Computed properties of ScWN3 (Ama2)

This crystal was built from YWN3 (Ama2) by replacing Y by Sc.

Method
Structure relaxed by r2SCAN in our DFT code. Also run on that structure: G0W0@HSE06 (VASP). Relaxed separately: PBEsol (our DFT code).

Computing times, on virtual CPUs of a shared AMD EPYC server
Method | k-points | One run
r2SCAN (our DFT code) | 6×5×5 | 62 s on 1 CPU
PBEsol (our DFT code) | 6×5×5 | 35 s on 1 CPU
r2SCAN+rVV10 (VASP) | 6×5×5 | not given
HSE06 (our DFT code) | 4×3×3 | 52 s on 1 CPU
DD-RSH-CAM (our DFT code) | 4×3×3 | 74 s on 1 CPU
G0W0@HSE06 (VASP) | 4×3×3 | not given
evGW0@PBEsol (VASP) | 4×3×3 | not given
One run is the wall time to compute the 10-atom cell from scratch, at fixed geometry with those k-points, plus any analysis of its bands, orbitals and charges, which differs between methods. One run of DD-RSH-CAM (our DFT code) leaves out the run for its permittivity.

The G0W0@HSE06 k-mesh misses a band edge, which was reached by a step of 0.12 eV along the r2SCAN bands. Spin-orbit coupling is left out of the properties listed below, though the crystal holds W.

Structure
The crystal is orthorhombic (Ama2). Its primitive cell in fractional coordinates:
a, b, c = 3.605, 7.648, 7.648 Å; α, β, γ = 141.12°, 90°, 90°
N 0.75 0.3966 0.281
N 0.25 0.281 0.3966
N 0.75 0.0711 0.4813
N 0.25 0.4813 0.0711
N 0.75 0.6816 0.9093
N 0.25 0.9093 0.6816
Sc 0.75 0.1717 0.8292
Sc 0.25 0.8292 0.1717
W 0.75 0.3571 0.5405
W 0.25 0.5405 0.3571

Properties
Band gap (eV): r2SCAN gives 1.41, G0W0@HSE06 gives 2.31, PBEsol gives 1.07
Formation energy (eV/atom): r2SCAN gives −1.090, PBEsol gives −0.977
Volume per atom (Å³): r2SCAN gives 13.23, PBEsol gives 13.03
Mean static permittivity: r2SCAN gives 26.8, PBEsol gives 28.7

In r2SCAN the gap is indirect; the valence edge is mainly N p; the conduction edge is mainly W d and Sc d. The self-consistent evGW0@PBEsol in the program VASP gives a band gap of 2.21 eV. TASK in the program GPAW has no result, as it didn't converge within the allowed steps. The machine-learned potential PET-OMAD-S has no result, as its relaxation didn't settle in 90 steps.

Stability
At 0 K, r2SCAN finds no imaginary vibration at the zone centre.